Relaxed structures: Ag3Bi2SbS6

In Ag3Bi2SbS6, every Sb atom was replaced by P or As. Each began in the structure of Ag3Bi2SbS6, and the atoms and the lattice relaxed within its symmetry.

Ag3Bi2AsS6 (P-3m1), held on the lattice of Ag3Bi2SbS6, relaxed in PBE (VASP):
{"group": "P-3m1", "cell": {"a": 4.02, "c": 19.017}, "sites": [["Ag", "1b", 0, 0, 0.5], ["Ag", "2d", "1/3", "2/3", 0.1538], ["As", "1a", 0, 0, 0], ["Bi", "2d", "1/3", "2/3", 0.6722], ["S", "2c", 0, 0, 0.2398], ["S", "2d", "1/3", "2/3", 0.4162], ["S", "2d", "1/3", "2/3", 0.927]]}
